Relaxed structures: In2Al2PSb3

In In2Al2PSb3, every Sb atom was replaced by As or Bi. Each began in the structure of In2Al2PSb3, and the atoms and the lattice relaxed within its symmetry.

In2Al2PAs3 (Pmm2), held on the lattice of In2Al2PSb3, relaxed in PBEsol (VASP):
{"group": "Pmm2", "cell": {"a": 4.38, "b": 8.71, "c": 6.141}, "sites": [["Al", "2g", 0, 0.258, 0.9961], ["As", "1a", 0, 0, 0.7685], ["As", "2h", 0.5, 0.2538, 0.23], ["In", "1c", 0.5, 0, 0.4972], ["In", "1d", 0.5, 0.5, 0.5119], ["P", "1b", 0, 0.5, 0.77]]}
